Relaxed structures: Pb6O

Biaxial strain was applied to Pb6O in the (0001) plane. Positive strain is tensile. The atoms and the rest of the lattice relaxed, so that the only stress is the imposed one.

Pb6O (P-31c), -1% biaxial strain in the (0001) plane, relaxed in PBEsol (VASP):
{"group": "P-31c", "cell": {"a": 6.006, "c": 11.782}, "sites": [["O", "2d", "1/3", "2/3", 0.75], ["Pb", "12i", 0.0076, 0.3361, 0.3772]]}

Pb6O (P-31c), -2% biaxial strain in the (0001) plane, relaxed in PBEsol (VASP):
{"group": "P-31c", "cell": {"a": 5.946, "c": 11.949}, "sites": [["O", "2d", "1/3", "2/3", 0.75], ["Pb", "12i", 0.0064, 0.3357, 0.3779]]}

Pb6O (P-31c), -3% biaxial strain in the (0001) plane, relaxed in PBEsol (VASP):
{"group": "P-31c", "cell": {"a": 5.885, "c": 12.107}, "sites": [["O", "2d", "1/3", "2/3", 0.75], ["Pb", "12i", 0.0052, 0.3352, 0.3784]]}

Pb6O (P-31c), -3% biaxial strain in the (0001) plane, other dimensions held, relaxed in PBEsol (VASP):
{"group": "P-31c", "cell": {"a": 5.885, "c": 11.621}, "sites": [["O", "2d", "1/3", "2/3", 0.75], ["Pb", "12i", 0.0103, 0.3357, 0.3779]]}
